Rb2Li2SiO4 (C2/m)

Rb2Li2SiO4 was derived from Rb2Li2PbO4 (C2/m) by replacing Pb by Si.

How was it computed?
Structure relaxed by r2SCAN in our DFT code. Also run on that structure: the hybrid HSE06 (our DFT code). Relaxed separately: PBEsol (our DFT code).

Computing times, on virtual CPUs of a shared AMD EPYC server
Method | k-points | One run
r2SCAN (our DFT code) | 8×8×4 | 52 s on 1 CPU
PBEsol (our DFT code) | 8×8×4 | 31 s on 1 CPU
SCAN (VASP) | 8×8×4 | not given
TASK (VASP) | 8×8×4 | not given
DD-RSH-CAM (VASP) | 4×4×3 | not given
HSE06 (our DFT code) | 4×4×3 | 34 s on 1 CPU
One run is the wall time to compute the 9-atom cell from scratch, at fixed geometry with those k-points, plus any analysis of its bands, orbitals and charges, which differs between methods. One run of DD-RSH-CAM (VASP) leaves out the run for its permittivity.

A machine-learned potential finds that this structure, once disturbed, distorts and gains at least 316 meV per atom.

Where are the atoms?
The crystal is monoclinic (C2/m). Its primitive cell in POSCAR format:
Rb2Li2SiO4
1.0
0 -3.0983 0
-5.7489 1.5492 0.0278
2.0467 0 -5.9194
Li O Rb Si
2 4 2 1
Direct
0.6734 0.3467 0.978
0.3266 0.6533 0.022
0.8381 0.6763 0.887
0.1619 0.3237 0.113
0.5094 0.0188 0.8079
0.4906 0.9812 0.1921
0.8591 0.7182 0.4403
0.1409 0.2818 0.5597
0 0 0

What is known of its stability?
At 0 K, r2SCAN finds it unstable, with imaginary vibration at the zone centre (down to 261i cm⁻¹).

What does the calculation predict?
Band gap (eV): r2SCAN gives 4.38, HSE06 gives 5.30, PBEsol gives 3.57
Formation energy (eV/atom): r2SCAN gives −1.979, PBEsol gives −1.888
Volume per atom (Å³): r2SCAN gives 11.70, PBEsol gives 11.58
Bulk modulus (GPa): PBEsol gives 75
Harmonic-mean electron mass (m_e): r2SCAN gives 0.390, PBEsol gives 0.374
Harmonic-mean hole mass (m_e): r2SCAN gives 2.04, PBEsol gives 1.94

In r2SCAN the gap is indirect; the valence edge is mainly O p. The hybrid DD-RSH-CAM in the program VASP disagrees on the band gap, giving 7.34 eV.